Relaxed structures: Sc4AsSb2Bi

In Sc4AsSb2Bi, every Sc atom was replaced by Ti, La or Lu. Each began in the structure of Sc4AsSb2Bi, and the atoms and the lattice relaxed within its symmetry.

Sc4AsSb2Bi (P2/m), relaxed in PBEsol (GPAW):
{"group": "P2/m", "cell": {"a": 7.015, "b": 4.045, "c": 7.06, "beta": 109.27}, "sites": [["As", "1f", 0, 0.5, 0.5], ["Bi", "1a", 0, 0, 0], ["Sb", "1e", 0.5, 0.5, 0], ["Sb", "1g", 0.5, 0, 0.5], ["Sc", "2m", 0.2378, 0, 0.7333], ["Sc", "2n", 0.2467, 0.5, 0.2629]]}

Ti4AsSb2Bi (P2/m), held on the lattice of Sc4AsSb2Bi, relaxed in PBEsol (GPAW):
{"group": "P2/m", "cell": {"a": 7.015, "b": 4.045, "c": 7.06, "beta": 109.27}, "sites": [["As", "1f", 0, 0.5, 0.5], ["Bi", "1a", 0, 0, 0], ["Sb", "1e", 0.5, 0.5, 0], ["Sb", "1g", 0.5, 0, 0.5], ["Ti", "2m", 0.215, 0, 0.7057], ["Ti", "2n", 0.2338, 0.5, 0.2884]]}
